Computed properties of GaAl4AsSb4 (P1)

The starting structure is that of AlSb (F-43m), with 1/5 of the Sb replaced by As and 1/5 of the Al replaced by Ga in one ordered arrangement.

How was it computed?
Structure relaxed by r2SCAN in the program VASP. Also run on that structure: the hybrid HSE06@PBE (GPAW). Relaxed separately: PBE (VASP).

Computing times, on virtual CPUs of a shared server
Method | k-points | One run
r2SCAN (VASP) | 6×5×3 | not given
r2SCAN (GPAW) | 6×5×3 | 11 min on 8 CPUs
PBE (VASP) | 6×5×3 | not given
HSE06@PBE (GPAW) | 4×3×2 | 2.8 min on 4 CPUs
One run is the wall time to compute the 10-atom cell from scratch, at fixed geometry with those k-points, plus any analysis of its bands, orbitals and charges, which differs between methods.

To within 0.02 Å, the relaxed crystal has the higher symmetry Cm. In a test of crystals so near a higher symmetry, about one in twenty had stopped over 1 meV per atom short of its minimum. The HSE06@PBE k-mesh misses a band edge, which was reached by a step of 0.18 eV along the r2SCAN bands.

Where are the atoms?
The crystal is triclinic (P1). Its primitive cell in POSCAR format:
GaAl4AsSb4
1.0
0.0001 4.2962 0
-1.6489 0 5.8333
11.1581 -2.1478 0.0079
Al Ga As Sb
4 1 1 4
Direct
0.9996 0.9717 0.9994
0.593 0.6004 0.186
0.2005 0.2074 0.4011
0.4071 0.4149 0.8142
0.7998 0.8064 0.5993
0.5001 0.7501 0.0002
0.0966 0.3448 0.1932
0.6973 0.9474 0.3946
0.3034 0.5559 0.6065
0.9027 0.151 0.8054

What does the calculation predict?
Property | r2SCAN | HSE06@PBE | PBE
Band gap (eV) | 1.12 | 1.39 | 0.67
Formation energy (eV/atom) | −0.308 | n/a | −0.213
Volume per atom (Å³) | 27.97 | n/a | 28.75
Bulk modulus (GPa) | n/a | n/a | 51

In r2SCAN the gap is indirect; the valence edge is mainly Sb p.

What is known of its stability?
At 0 K, PBE finds no imaginary vibration at the zone centre.